Computed properties of AlLaZnIn2 (I-4m2)

AlLaZnIn2 was modelled from MgLaZnIn2 (I-4m2) by replacing Mg by Al.

Method
We optimised the atoms and lattice with plane-wave r2SCAN in our DFT code, keeping the symmetry. For comparison we relaxed it with PBEsol (our DFT code).

Computing times, on virtual CPUs of a shared AMD EPYC server
Method | k-points | One run
r2SCAN (our DFT code) | 9×9×9 | 56 s on 1 CPU
PBEsol (our DFT code) | 9×9×9 | 36 s on 1 CPU
r2SCAN+SOC (our DFT code) | 9×9×9 | 97 s on 1 CPU
OFR2 (VASP) | 9×9×9 | not given
HSE06 (our DFT code) | 7×7×7 | 58 s on 4 CPUs
HISS+SOC (our DFT code) | 7×7×7 | 2.8 min on 12 CPUs
One run is the wall time to compute the 5-atom cell from scratch, at fixed geometry with those k-points, plus any analysis of its bands, orbitals and charges, which differs between methods.

A machine-learned potential finds that this structure, once disturbed, distorts and gains at least 22 meV per atom. The plasma energy is the unscreened one, from the bands' slopes on the Fermi surface, which was sampled on a fine grid of its own, and not on the k-mesh. It is not the plasmon's energy, which is shifted by transitions between bands. Among metals that have been measured, Drude fits to optical data mostly come within 10% of such values for simple and noble metals. They are up to about 40% lower for transition metals and their compounds, and lower still for strongly correlated ones. The mean over directions is a root mean square. The product ρλ of resistivity and mean free path follows from the Fermi surface alone, which was sampled on a fine grid of its own, and not on the k-mesh. It assumes one mean free path λ for all electrons, and gives neither ρ nor λ by itself. The smaller it is, the less resistivity a thin film's or wire's surfaces add. As a guide to real films it is rough: among metals that have been measured, fits to resistivity against thickness match it for some, and are larger for most, at times tenfold. The mean over directions is a harmonic one.

Structure
{"space_group": "I-4m2 (No. 119)", "abc_angstrom": [4.546, 4.546, 11.48], "angles": [90, 90, 90], "sites": [["Al", "2c", 0, 0.5, 0.25], ["Zn", "2d", 0.5, 0, 0.25], ["In", "4e", 0, 0, 0.3799], ["La", "2a", 0, 0, 0]]}

Properties
Property | r2SCAN | PBEsol
Formation energy (eV/atom) | −0.393 | −0.315
Volume per atom (Å³) | 23.73 | 23.02
Drude plasma energy (mean over directions), in eV | 3.44 | 3.51
Resistivity times mean free path, ρλ (mean over directions), in 10⁻¹⁶ Ω m² | 28.4 | 24.0

It has no band gap in r2SCAN, and the states at the Fermi level are mainly La d and In p. It has none in HSE06 or HISS+SOC either.

Stability
At 0 K, PBEsol finds it unstable, with imaginary vibration at the zone centre (down to 45i cm⁻¹).